Trigonal SrBeAsH from first principles

The starting structure is a calculated one from the Alexandria database (agm005180811).

How was it computed?
The geometry is from r2SCAN (VASP, 520 eV cutoff) under symmetry constraints. Values from the hybrid HSE06 (VASP) follow a separate relaxation.

Computing times, on virtual CPUs of a shared Intel Xeon server
Method | k-points | One run
r2SCAN (VASP) | 9×9×7 | not given
GLLB-SC (GPAW) | 9×9×7 | 42 s on 2 CPUs
DSH (VASP) | 5×5×4 | not given
HSE06 (VASP) | 5×5×4 | not given
RPA@r2SCAN (VASP) | n/a | not given
One run is the wall time to compute the 4-atom cell from scratch, at fixed geometry with those k-points, plus any analysis of its bands, orbitals and charges, which differs between methods. One run of DSH (VASP) leaves out the run for its permittivity. Semilocal runs correct the energies, forces and stresses of HSE06 (VASP) for a coarse k-mesh, and a single run's time leaves them out. The RPA's time for a cell covers about twenty starts of its program, on the primitive cell and several k-meshes, which count as one run.

A mobility here is the drift mobility that phonons alone allow, with no impurities, defects or alloy disorder; a Hall mobility can be 0.6 to 2 times that. It is from the Boltzmann equation at the r2SCAN geometry, with bands fitted to a separate HSE06 run and spin–orbit coupling added. The phonons and couplings are PBEsol's, as the program for them takes no meta-GGA. The phonons are adjusted to match the speeds of sound and zone-centre vibrations of r2SCAN (VASP), and PBEsol's permittivity is lowered by a rule tuned to measured ones. In tests with r2SCAN the mobility was 0.7 to 1.2 times the highest measured one for the purest crystals (Si, Ge, GaAs and InP). Across 33 crystals this ratio was typically 1.3, as it was with PBEsol, and between 0.8 and 5 in four cases out of five. A change of under about 10% can be numerical. The HSE06 k-mesh is coarse, which can put its gap about 0.05 eV off.

What does the calculation predict?
Property | r2SCAN | HSE06
Band gap (eV) | 1.86 | 2.17
Formation energy (eV/atom) | −0.865 | −0.821
Volume per atom (Å³) | 16.40 | 16.24
Electron mobility at 300 K (mean over directions), in cm²/(V s) | 63.7 | n/a

In r2SCAN the gap is indirect; the valence edge is mainly As p and H s; the conduction edge is mainly Sr d and Be p. GLLB-SC in the program GPAW disagrees on the band gap, giving 2.99 eV. PBEsol+D3(BJ) in the program GPAW disagrees on the band gap, giving 1.29 eV.

What is known of its stability?
At 0 K, r2SCAN finds no imaginary vibration at the zone centre. The RPA's numerical error is about 5 meV per atom in a crystal with a clear gap and 15 in one without, or at times three times that, so it doesn't resolve smaller differences. In RPA@r2SCAN (VASP), at the r2SCAN geometry, this crystal's formation energy from the elements is −0.859 eV/atom.

Where are the atoms?
The crystal is trigonal (P3m1). Its primitive cell in fractional coordinates:
a, b, c = 4.003, 4.003, 4.726 Å; α, β, γ = 90°, 90°, 120°
H 0.3333 0.6667 0.1232
Be 0.3333 0.6667 0.4321
As 0.6667 0.3333 0.5337
Sr 0 0 0.9991